Relaxed structures: Ti2CoCu3Al2

One point defect at a time was put into Ti2CoCu3Al2: Ti-on-Al antisite (5-fold site); Ti vacancy (next to 4 Al, 6 Cu and 4 Ti); Co-on-Cu antisite (next to 3 Al, 2 Co, 2 Cu and 2 Ti). The perfect cell has 32 atoms. Its lattice was held, and the atoms relaxed.

Ti2CoCu3Al2 (Pm), relaxed in r2SCAN+rVV10:
{"group": "Pm", "cell": {"a": 5.662, "b": 3.207, "c": 5.844, "beta": 90.38}, "sites": [["Al", "1a", 0.6633, 0, 0.2467], ["Al", "1b", 0.3378, 0.5, 0.5047], ["Co", "1a", 0.1446, 0, 0.2471], ["Cu", "1a", 0.1043, 0, 0.7466], ["Cu", "1b", 0.8827, 0.5, 0.005], ["Cu", "1b", 0.8845, 0.5, 0.4902], ["Ti", "1a", 0.6388, 0, 0.7512], ["Ti", "1b", 0.344, 0.5, 0.0084]]}

A neutral Ti vacancy (next to 4 Al, 6 Cu and 4 Ti) in Ti2CoCu3Al2 (Pm), 32-atom cell, relaxed in r2SCAN:
31
Lattice="-5.6508 0 5.835 5.6949 0 5.8757 5.6728 6.4431 0.0204" pbc="T T T"
Cu 0.603 0 1.43
Ti 3.636 3.378 1.546
Al 2.076 1.512 2.865
Al 1.819 4.989 2.888
Cu -0.516 1.47 3.087
Cu 5.156 4.973 3.107
Co 6.529 3.106 4.343
Co 0.856 3.337 4.323
Al -1.934 0 4.394
Al 3.843 3.239 4.382
Co 1.044 0 4.524
Al 3.78 0 4.507
Ti -3.673 1.661 5.815
Cu 5.052 1.655 5.846
Ti 1.913 1.754 5.774
Ti 7.586 4.689 5.794
Cu -0.621 4.789 5.826
Ti 2 4.782 5.836
Cu -0.737 1.619 5.885
Cu 4.936 4.824 5.905
Cu 0.576 0 7.161
Ti 3.645 0 7.301
Ti 3.658 3.065 7.401
Cu 0.608 3.246 7.462
Cu 6.281 3.197 7.482
Cu -0.805 1.438 8.646
Al 1.842 1.454 8.744
Al 2.098 4.931 8.72
Cu 4.867 5.005 8.666
Al 3.865 3.204 10.237
Co 0.833 0 10.414

A neutral Ti vacancy (next to 4 Al, 6 Cu and 4 Ti) in Ti2CoCu3Al2 (Pm), 32-atom cell, relaxed in PBEsol:
31
Lattice="-5.6102 0 5.7834 5.6612 0 5.8307 5.6357 6.4626 0.0237" pbc="T T T"
Cu 0.596 0 1.402
Ti 3.583 3.39 1.549
Al 2.061 1.495 2.833
Al 1.794 5.017 2.867
Cu -0.534 1.489 3.037
Cu 5.102 4.973 3.061
Co 6.518 3.146 4.313
Al 3.813 3.231 4.339
Co 0.882 3.317 4.29
Al -1.85 0 4.425
Co 0.986 0 4.469
Al 3.786 0 4.485
Ti 1.922 1.73 5.735
Ti -3.638 1.673 5.759
Cu -0.707 1.697 5.84
Cu 5.028 1.681 5.816
Ti 7.558 4.733 5.759
Cu -0.608 4.782 5.793
Ti 1.998 4.789 5.783
Cu 4.929 4.766 5.863
Cu 0.546 0 7.07
Ti 3.625 0 7.246
Ti 3.609 3.073 7.356
Cu 6.251 3.21 7.425
Cu 0.615 3.253 7.401
Cu -0.808 1.442 8.556
Al 2.086 4.967 8.64
Cu 4.828 5.021 8.58
Al 1.819 1.445 8.674
Al 3.838 3.232 10.146
Co 0.832 0 10.353

A neutral Ti vacancy (next to 4 Al, 6 Cu and 4 Ti) in Ti2CoCu3Al2 (Pm), 32-atom cell, relaxed in r2SCAN+rVV10:
31
Lattice="-5.6425 0 5.8255 5.6823 0 5.8621 5.6624 6.4138 0.0183" pbc="T T T"
Cu 0.6 0 1.428
Ti 3.631 3.361 1.54
Al 2.071 1.504 2.858
Al 1.819 4.963 2.883
Cu -0.518 1.466 3.077
Cu 5.144 4.947 3.095
Co 6.509 3.093 4.333
Co 0.846 3.321 4.314
Al -1.924 0 4.391
Al 3.831 3.223 4.37
Co 1.025 0 4.511
Al 3.772 0 4.497
Cu 5.043 1.648 5.835
Ti -3.666 1.651 5.808
Ti 1.91 1.742 5.765
Ti 7.572 4.672 5.783
Cu -0.62 4.766 5.816
Ti 1.997 4.763 5.826
Cu -0.734 1.614 5.874
Cu 4.928 4.8 5.893
Cu 0.572 0 7.148
Ti 3.636 0 7.286
Ti 3.651 3.053 7.384
Cu 0.605 3.231 7.446
Cu 6.268 3.183 7.464
Cu -0.806 1.428 8.628
Cu 4.857 4.986 8.646
Al 1.839 1.451 8.727
Al 2.091 4.91 8.701
Al 3.851 3.191 10.214
Co 0.822 0 10.389

A neutral Co-on-Cu antisite (next to 3 Al, 2 Co, 2 Cu and 2 Ti) in Ti2CoCu3Al2 (Pm), 32-atom cell, relaxed in r2SCAN:
32
Lattice="-5.6508 0 5.835 5.6949 0 5.8757 5.6728 6.4431 0.0204" pbc="T T T"
Cu 0.621 0 1.493
Ti 3.671 3.2 1.498
Al 1.978 1.611 2.926
Al 1.936 4.835 2.911
Cu -0.607 1.611 3.008
Cu 5.033 4.837 3.022
Al -1.895 0.006 4.401
Co 0.849 0 4.408
Al 3.812 0.038 4.421
Co 0.849 3.221 4.408
Al 3.812 3.183 4.421
Co 6.546 3.231 4.463
Ti -3.708 1.611 5.766
Cu -0.638 1.611 5.826
Ti 1.966 1.611 5.82
Cu 5.052 1.611 5.841
Ti 1.982 4.8 5.798
Cu 5.018 4.812 5.843
Cu -0.655 4.853 5.822
Ti 7.654 4.865 5.818
Ti -1.98 0.021 7.333
Cu 0.614 3.255 7.332
Ti 3.651 0.039 7.354
Ti 3.651 3.183 7.354
Cu 6.316 3.222 7.369
Cu 6.287 6.41 7.353
Co -0.867 1.611 8.675
Al 1.796 1.611 8.736
Al 1.958 4.83 8.766
Cu 5.055 4.828 8.877
Al 3.8 3.215 10.276
Co 6.569 6.434 10.318

A neutral Co-on-Cu antisite (next to 3 Al, 2 Co, 2 Cu and 2 Ti) in Ti2CoCu3Al2 (Pm), 32-atom cell, relaxed in PBEsol:
32
Lattice="-5.6102 0 5.7834 5.6612 0 5.8307 5.6357 6.4626 0.0237" pbc="T T T"
Cu 0.619 0.007 1.471
Ti 3.635 3.208 1.484
Al 1.96 1.616 2.902
Al 1.919 4.849 2.881
Cu -0.604 1.616 2.978
Cu 4.999 4.852 2.98
Al -1.867 0 4.37
Al 3.802 0.033 4.391
Co 0.844 3.239 4.382
Al 3.802 3.199 4.391
Co 6.501 3.247 4.437
Co 6.48 6.455 4.406
Ti -3.667 1.616 5.715
Cu -0.627 1.616 5.784
Ti 1.967 1.616 5.771
Cu 5.025 1.616 5.804
Ti 1.981 4.819 5.758
Cu 4.99 4.824 5.815
Cu -0.646 4.87 5.792
Ti 7.617 4.875 5.781
Ti -1.975 0.024 7.268
Ti 3.621 0.043 7.298
Ti 3.621 3.188 7.298
Cu 6.28 3.224 7.301
Cu 0.613 3.258 7.258
Cu 6.248 6.436 7.282
Co -0.853 1.616 8.598
Al 1.777 1.616 8.664
Al 1.944 4.845 8.689
Cu 5.025 4.842 8.787
Al 3.794 3.231 10.2
Co 6.527 6.447 10.244

A neutral Co-on-Cu antisite (next to 3 Al, 2 Co, 2 Cu and 2 Ti) in Ti2CoCu3Al2 (Pm), 32-atom cell, relaxed in r2SCAN+rVV10:
32
Lattice="-5.6425 0 5.8255 5.6823 0 5.8621 5.6624 6.4138 0.0183" pbc="T T T"
Ti 3.664 3.188 1.493
Cu 6.28 6.411 1.508
Al 1.973 1.603 2.917
Al 1.932 4.814 2.906
Cu -0.606 1.603 2.997
Cu 5.025 4.815 3.016
Al -1.894 0.01 4.392
Co 0.842 0.003 4.398
Al 3.801 0.037 4.411
Co 0.842 3.204 4.398
Al 3.801 3.169 4.411
Co 6.524 3.212 4.45
Ti -3.703 1.603 5.76
Cu -0.636 1.603 5.818
Ti 1.962 1.603 5.811
Cu 5.04 1.603 5.831
Cu -0.653 4.829 5.809
Ti 1.977 4.781 5.787
Cu 5.009 4.792 5.827
Ti 7.64 4.84 5.805
Ti -1.979 0.019 7.318
Ti 3.644 0.036 7.336
Cu 0.61 3.242 7.318
Ti 3.644 3.171 7.336
Cu 6.272 6.378 7.336
Cu 6.3 3.21 7.352
Co -0.861 1.603 8.661
Al 1.796 1.603 8.717
Al 1.952 4.807 8.75
Cu 5.045 4.806 8.86
Al 3.788 3.197 10.254
Co 6.544 6.409 10.293
